Relaxed structures from a DFT study of Cl on C's site in C (Fd-3m)

They can include metastable forms, forms that only their symmetry keeps from distorting, and reference structures, such as a clean host or a free molecule. Many lattices were held, and may come from another functional.

A supercell with the defect (63 C and 1 Cl atoms, charge -1, net moment 2 μB), relaxed in r2SCAN:
64
Lattice="0 0 7.1222 0 -7.1222 0 7.1222 0 0" pbc="T T T"
Cl 0.445 -6.677 0.028
C 2.303 -4.819 0.444
C 4.006 -3.116 0.445
C 5.709 -1.413 0.444
C 4.006 -6.677 0.451
C 5.777 -4.887 0.46
C 0.445 -3.116 0.451
C 2.235 -1.345 0.46
C 3.127 -5.777 1.338
C 1.345 -3.995 1.338
C 4.884 -3.994 1.328
C 3.128 -2.238 1.328
C 6.667 -2.237 1.338
C 4.885 -0.455 1.338
C 6.529 -5.639 1.493
C 1.483 -0.593 1.493
C 2.233 -6.682 2.237
C 5.779 -6.672 2.237
C 0.44 -4.889 2.237
C 4.012 -4.897 2.23
C 2.225 -3.11 2.23
C 5.787 -3.122 2.23
C 0.45 -1.343 2.237
C 4 -1.335 2.23
C 1.334 -5.788 3.116
C 4.892 -5.798 3.131
C 3.119 -4.003 3.112
C 6.688 -4.002 3.131
C 1.324 -2.23 3.131
C 4.893 -2.229 3.112
C 3.12 -0.434 3.131
C 6.678 -0.444 3.116
C 0.445 -6.677 4.016
C 4.006 -6.677 3.994
C 2.234 -4.888 3.994
C 5.798 -4.908 4.021
C 0.445 -3.116 3.994
C 4.006 -3.116 4.009
C 2.214 -1.324 4.021
C 5.777 -1.344 3.994
C 3.152 -5.777 4.867
C 6.697 -5.807 4.923
C 1.345 -3.969 4.867
C 4.906 -4.016 4.899
C 6.667 -2.263 4.867
C 3.106 -2.216 4.899
C 4.859 -0.455 4.867
C 1.315 -0.425 4.923
C 5.721 -6.743 5.761
C 2.29 -6.612 5.761
C 4.028 -4.89 5.785
C 0.51 -4.832 5.761
C 2.232 -3.094 5.785
C 5.78 -3.138 5.785
C 0.379 -1.4 5.761
C 3.984 -1.342 5.785
C 1.588 -5.534 6.558
C 6.424 -0.698 6.558
C 4.899 -5.804 6.681
C 3.159 -3.963 6.687
C 6.694 -4.009 6.681
C 4.853 -2.269 6.687
C 1.318 -2.223 6.681
C 3.113 -0.428 6.681

A supercell with the defect (215 C and 1 Cl atoms, charge -1, net moment 2 μB), relaxed in r2SCAN:
216
Lattice="0 0 10.6834 0 -10.6834 0 10.6834 0 0" pbc="T T T"
Cl 0.449 -10.242 0.039
C 4.015 -10.228 0.447
C 7.559 -10.248 0.447
C 5.793 -8.454 0.445
C 2.315 -8.369 0.44
C 0.456 -6.668 0.447
C 7.558 -6.667 0.446
C 4.043 -6.641 0.442
C 2.229 -4.89 0.445
C 5.787 -4.896 0.444
C 9.345 -4.903 0.445
C 7.531 -3.152 0.442
C 0.435 -3.125 0.447
C 4.016 -3.125 0.446
C 9.26 -1.424 0.44
C 5.781 -1.339 0.445
C 9.332 -8.441 0.459
C 2.242 -1.351 0.458
C 3.135 -9.332 1.334
C 6.675 -9.349 1.337
C 4.909 -7.558 1.337
C 1.351 -7.548 1.334
C 8.437 -7.546 1.329
C 3.126 -5.775 1.337
C 6.674 -5.783 1.335
C 10.24 -5.784 1.337
C 1.334 -4.008 1.337
C 4.9 -4.009 1.335
C 8.448 -4.018 1.337
C 3.137 -2.246 1.329
C 6.666 -2.235 1.337
C 10.222 -2.244 1.334
C 8.439 -0.461 1.334
C 4.899 -0.443 1.337
C 10.08 -9.189 1.5
C 1.492 -0.601 1.499
C 2.243 -10.243 2.238
C 5.787 -10.238 2.229
C 9.331 -10.233 2.238
C 4.017 -8.452 2.229
C 7.562 -8.457 2.228
C 0.44 -8.44 2.238
C 2.231 -6.667 2.229
C 5.791 -6.674 2.228
C 9.348 -6.671 2.228
C 0.446 -4.896 2.229
C 4.009 -4.892 2.228
C 7.565 -4.901 2.228
C 2.227 -3.122 2.227
C 5.783 -3.118 2.228
C 9.343 -3.126 2.229
C 0.45 -1.352 2.238
C 4.013 -1.336 2.227
C 7.557 -1.34 2.229
C 8.437 -9.355 3.135
C 1.334 -9.349 3.112
C 4.903 -9.345 3.121
C 3.12 -7.563 3.116
C 6.678 -7.566 3.118
C 10.246 -7.546 3.135
C 1.339 -5.781 3.121
C 4.898 -5.785 3.116
C 8.457 -5.787 3.118
C 3.117 -4.005 3.118
C 6.676 -4.007 3.116
C 10.235 -4.012 3.121
C 1.328 -2.246 3.134
C 4.896 -2.226 3.118
C 8.454 -2.229 3.116
C 3.137 -0.437 3.134
C 6.671 -0.448 3.121
C 10.24 -0.443 3.112
C 0.446 -10.238 4.005
C 4.018 -10.237 4.017
C 7.557 -10.239 4.017
C 2.227 -8.457 4.004
C 5.791 -8.456 4.009
C 9.348 -8.457 4.013
C 0.447 -6.666 4.017
C 4.01 -6.674 4.006
C 7.57 -6.679 4.007
C 2.228 -4.893 4.008
C 5.787 -4.896 4.007
C 9.347 -4.9 4.009
C 0.444 -3.127 4.017
C 4.004 -3.113 4.007
C 7.565 -3.119 4.006
C 2.226 -1.335 4.013
C 5.783 -1.337 4.008
C 9.348 -1.336 4.004
C 3.119 -9.345 4.898
C 6.676 -9.349 4.901
C 10.24 -9.349 4.899
C 1.338 -7.564 4.898
C 4.901 -7.565 4.895
C 8.46 -7.569 4.9
C 3.119 -5.783 4.895
C 6.679 -5.788 4.896
C 10.24 -5.785 4.901
C 1.334 -4.007 4.901
C 4.895 -4.004 4.896
C 8.456 -4.01 4.895
C 3.114 -2.223 4.9
C 6.673 -2.228 4.895
C 10.236 -2.228 4.898
C 1.335 -0.444 4.899
C 4.898 -0.443 4.901
C 8.455 -0.447 4.898
C 2.226 -10.235 5.789
C 5.787 -10.238 5.782
C 9.349 -10.241 5.789
C 0.449 -8.458 5.789
C 4.013 -8.453 5.782
C 7.572 -8.46 5.789
C 2.231 -6.671 5.782
C 5.791 -6.676 5.786
C 9.35 -6.681 5.789
C 0.446 -4.896 5.782
C 4.007 -4.893 5.786
C 7.567 -4.9 5.786
C 2.224 -3.112 5.789
C 5.783 -3.116 5.786
C 9.344 -3.122 5.782
C 0.442 -1.335 5.789
C 4.003 -1.333 5.789
C 7.562 -1.34 5.782
C 8.46 -9.353 6.68
C 1.34 -9.344 6.681
C 4.908 -9.345 6.666
C 3.125 -7.558 6.668
C 6.684 -7.568 6.676
C 10.244 -7.569 6.68
C 1.338 -5.775 6.666
C 4.9 -5.783 6.674
C 8.459 -5.793 6.676
C 3.115 -3.999 6.676
C 6.674 -4.009 6.674
C 10.236 -4.017 6.666
C 1.33 -2.224 6.68
C 4.89 -2.224 6.676
C 8.449 -2.234 6.668
C 3.115 -0.439 6.68
C 6.666 -0.447 6.666
C 10.235 -0.449 6.681
C 4.027 -10.229 7.549
C 7.548 -10.248 7.549
C 0.455 -6.657 7.549
C 0.436 -3.136 7.549
C 0.446 -10.238 7.578
C 5.795 -8.454 7.562
C 9.358 -8.467 7.581
C 2.243 -8.441 7.552
C 4.015 -6.669 7.563
C 7.573 -6.682 7.568
C 2.229 -4.889 7.562
C 5.787 -4.896 7.565
C 9.345 -4.904 7.562
C 4.001 -3.111 7.568
C 7.56 -3.124 7.563
C 9.332 -1.352 7.552
C 2.217 -1.326 7.58
C 5.78 -1.338 7.562
C 3.165 -9.328 8.423
C 1.355 -7.519 8.423
C 10.219 -2.274 8.423
C 8.41 -0.464 8.423
C 6.677 -9.35 8.453
C 10.257 -9.366 8.482
C 4.914 -7.556 8.452
C 8.466 -7.575 8.463
C 3.127 -5.769 8.452
C 6.681 -5.79 8.456
C 10.241 -5.786 8.453
C 1.333 -4.006 8.453
C 4.893 -4.003 8.456
C 8.447 -4.023 8.452
C 3.108 -2.217 8.463
C 6.66 -2.236 8.452
C 1.317 -0.427 8.481
C 4.897 -0.442 8.453
C 9.276 -10.306 9.318
C 2.298 -10.17 9.317
C 5.787 -10.238 9.345
C 0.514 -8.385 9.318
C 4.039 -8.432 9.339
C 5.797 -6.671 9.344
C 2.251 -6.645 9.339
C 0.446 -4.896 9.345
C 4.012 -4.886 9.344
C 7.562 -4.906 9.344
C 5.777 -3.121 9.344
C 9.323 -3.148 9.339
C 0.378 -1.408 9.317
C 7.535 -1.361 9.339
C 7.572 -8.466 9.35
C 9.357 -6.681 9.35
C 2.218 -3.112 9.35
C 4.002 -1.327 9.35
C 1.594 -9.089 10.114
C 9.98 -0.703 10.114
C 8.452 -9.37 10.242
C 4.907 -9.339 10.236
C 6.681 -7.566 10.238
C 10.261 -7.561 10.242
C 3.182 -7.501 10.242
C 1.345 -5.776 10.236
C 4.914 -5.77 10.239
C 8.457 -5.791 10.238
C 3.117 -4.002 10.238
C 6.66 -4.023 10.239
C 10.229 -4.016 10.236
C 8.392 -2.291 10.242
C 1.313 -2.231 10.242
C 4.893 -2.226 10.238
C 6.667 -0.454 10.236
C 3.122 -0.422 10.242

A supercell with the defect (63 C and 1 Cl atoms, charge -1, net moment 2 μB), relaxed in HSE06 with r2SCAN's correction to the forces for the k-mesh:
64
Lattice="0 0 7.0868 0 -7.0868 0 7.0868 0 0" pbc="T T T"
Cl 0.443 -6.642 0.013
C 3.988 -6.644 0.446
C 2.297 -4.792 0.444
C 0.445 -3.101 0.446
C 3.988 -3.1 0.441
C 5.68 -1.409 0.444
C 5.751 -4.863 0.452
C 2.226 -1.338 0.452
C 3.113 -5.746 1.33
C 1.34 -3.973 1.331
C 4.861 -3.973 1.32
C 3.112 -2.224 1.32
C 6.634 -2.225 1.33
C 4.861 -0.452 1.331
C 6.504 -5.616 1.478
C 1.467 -0.579 1.474
C 2.224 -6.646 2.222
C 5.752 -6.641 2.223
C 0.443 -4.864 2.223
C 3.996 -4.872 2.216
C 2.216 -3.092 2.216
C 5.76 -3.108 2.216
C 0.447 -1.336 2.222
C 3.98 -1.328 2.216
C 1.328 -5.757 3.099
C 4.869 -5.768 3.113
C 3.104 -3.981 3.095
C 6.655 -3.982 3.113
C 1.318 -2.215 3.112
C 4.869 -2.217 3.095
C 3.103 -0.43 3.112
C 6.645 -0.44 3.099
C 0.445 -6.644 3.993
C 3.988 -6.644 3.97
C 2.226 -4.863 3.972
C 5.772 -4.884 3.997
C 0.445 -3.1 3.97
C 3.988 -3.1 3.986
C 2.204 -1.316 3.997
C 5.751 -1.338 3.972
C 3.138 -5.746 4.842
C 1.34 -3.948 4.841
C 6.634 -2.25 4.842
C 4.836 -0.452 4.841
C 6.664 -5.776 4.899
C 4.882 -3.995 4.873
C 3.091 -2.203 4.872
C 1.309 -0.422 4.899
C 5.697 -6.707 5.729
C 2.281 -6.581 5.729
C 0.508 -4.809 5.729
C 0.382 -1.393 5.729
C 4.009 -4.866 5.753
C 2.223 -3.08 5.753
C 5.754 -3.122 5.753
C 3.967 -1.335 5.753
C 1.581 -5.506 6.527
C 6.394 -0.693 6.527
C 4.876 -5.773 6.646
C 6.661 -3.988 6.646
C 1.312 -2.21 6.646
C 3.098 -0.425 6.646
C 3.144 -3.942 6.651
C 4.83 -2.256 6.651

A supercell with the defect (63 C and 1 Cl atoms, charge -1, net moment 2 μB), relaxed in PBEsol with r2SCAN's correction to the forces for the k-mesh:
64
Lattice="0 0 7.1099 0 -7.1099 0 7.1099 0 0" pbc="T T T"
Cl 0.445 -6.666 0.033
C 4 -6.666 0.448
C 2.302 -4.81 0.445
C 0.445 -3.111 0.448
C 4 -3.111 0.443
C 5.699 -1.413 0.445
C 5.769 -4.88 0.454
C 2.231 -1.343 0.454
C 3.121 -5.766 1.335
C 1.343 -3.987 1.335
C 4.877 -3.988 1.326
C 3.12 -2.231 1.326
C 6.654 -2.233 1.335
C 4.876 -0.454 1.335
C 6.526 -5.637 1.481
C 1.471 -0.582 1.481
C 2.23 -6.67 2.229
C 5.771 -6.663 2.229
C 0.442 -4.882 2.229
C 4.008 -4.889 2.224
C 2.222 -3.104 2.224
C 5.778 -3.119 2.224
C 0.448 -1.341 2.229
C 3.992 -1.334 2.224
C 1.332 -5.777 3.11
C 4.885 -5.787 3.123
C 3.113 -3.995 3.106
C 6.675 -3.996 3.123
C 1.322 -2.224 3.123
C 4.884 -2.225 3.106
C 3.112 -0.433 3.123
C 6.665 -0.443 3.11
C 0.445 -6.666 4.005
C 4 -6.666 3.983
C 2.232 -4.88 3.985
C 5.79 -4.901 4.011
C 0.445 -3.111 3.983
C 4 -3.111 3.999
C 2.211 -1.322 4.011
C 5.769 -1.343 3.985
C 3.146 -5.765 4.857
C 6.685 -5.796 4.915
C 1.343 -3.962 4.857
C 4.897 -4.008 4.888
C 6.654 -2.258 4.857
C 3.1 -2.211 4.888
C 4.85 -0.454 4.857
C 1.312 -0.423 4.915
C 5.715 -6.728 5.748
C 2.285 -6.605 5.748
C 0.507 -4.827 5.748
C 0.384 -1.396 5.748
C 4.022 -4.883 5.772
C 2.229 -3.09 5.772
C 5.772 -3.133 5.772
C 3.979 -1.34 5.772
C 1.591 -5.518 6.537
C 6.406 -0.702 6.537
C 4.891 -5.793 6.667
C 3.153 -3.955 6.672
C 6.681 -4.002 6.667
C 4.844 -2.264 6.672
C 1.316 -2.218 6.667
C 3.106 -0.427 6.667
